Relaxed structures: TaAs2

Films of TaAs2 with (100) faces were cut to different thicknesses. Each has the bulk's composition, and bare surfaces. The in-plane lattice was held at the bulk's, and all atoms relaxed.

The (100) surface of TaAs2 (C2/m), 4.1 Å film, relaxed in r2SCAN (VASP):
6
Lattice="7.8056 0 0 0 3.4177 0 0 0 15.5202" pbc="T T F"
As 4.73 1.772 6.096
As 0.63 0.063 6.834
Ta 3.549 0.063 7.692
Ta 6.584 1.772 7.828
As 1.698 1.772 8.687
As 5.404 0.063 9.424

The (100) surface of TaAs2 (C2/m), 4.1 Å film, relaxed in PBEsol (VASP):
6
Lattice="7.7524 0 0 0 3.3742 0 0 0 15.5202" pbc="T T F"
As 4.724 1.749 6.073
As 0.649 0.062 6.837
Ta 3.529 0.062 7.673
Ta 6.535 1.749 7.847
As 1.663 1.749 8.684
As 5.341 0.062 9.448

The (100) surface of TaAs2 (C2/m), 8.1 Å film, relaxed in r2SCAN (VASP):
12
Lattice="7.8056 0 0 0 3.4177 0 0 0 19.5777" pbc="T T F"
As 4.942 1.772 6.345
As 0.494 0.063 6.791
Ta 3.27 0.063 7.174
Ta 6.958 1.772 8.432
As 1.788 1.772 8.535
As 4.961 0.063 9.135
As 7.502 0.063 10.443
As 2.869 1.772 11.042
Ta 5.505 1.772 11.146
Ta 1.387 0.063 12.403
As 4.162 0.063 12.786
As 7.52 1.772 13.233

The (100) surface of TaAs2 (C2/m), 12.2 Å film, relaxed in r2SCAN (VASP):
18
Lattice="7.8056 0 0 0 3.4177 0 0 0 23.6352" pbc="T T F"
As 4.924 1.772 6.413
As 0.469 0.063 6.771
Ta 3.171 0.063 7.136
Ta 7.015 1.772 8.451
As 1.848 1.772 8.63
As 4.99 0.063 9.013
As 7.515 0.063 10.521
As 2.765 1.772 10.958
Ta 5.457 1.772 11.063
Ta 1.528 0.063 12.572
As 4.22 0.063 12.678
As 7.276 1.772 13.114
As 1.995 1.772 14.622
As 5.137 0.063 15.005
Ta 7.776 0.063 15.184
Ta 3.814 1.772 16.499
As 6.516 1.772 16.864
As 2.061 0.063 17.223

The (100) surface of TaAs2 (C2/m), 16.2 Å film, relaxed in r2SCAN (VASP):
24
Lattice="7.8056 0 0 0 3.4177 0 0 0 27.6927" pbc="T T F"
As 4.875 1.772 6.409
As 0.437 0.063 6.739
Ta 3.124 0.063 7.139
Ta 7.006 1.772 8.445
As 1.829 1.772 8.657
As 4.975 0.063 9.004
As 7.506 0.063 10.515
As 2.761 1.772 10.942
Ta 5.449 1.772 11.059
Ta 1.55 0.063 12.572
As 4.223 0.063 12.701
As 7.29 1.772 13.069
As 2.023 1.772 14.624
As 5.091 0.063 14.992
Ta 7.763 0.063 15.121
Ta 3.865 1.772 16.633
As 6.552 1.772 16.75
As 1.807 0.063 17.178
As 4.339 0.063 18.689
As 7.485 1.772 19.036
Ta 2.307 1.772 19.247
Ta 6.19 0.063 20.553
As 1.071 0.063 20.954
As 4.439 1.772 21.284
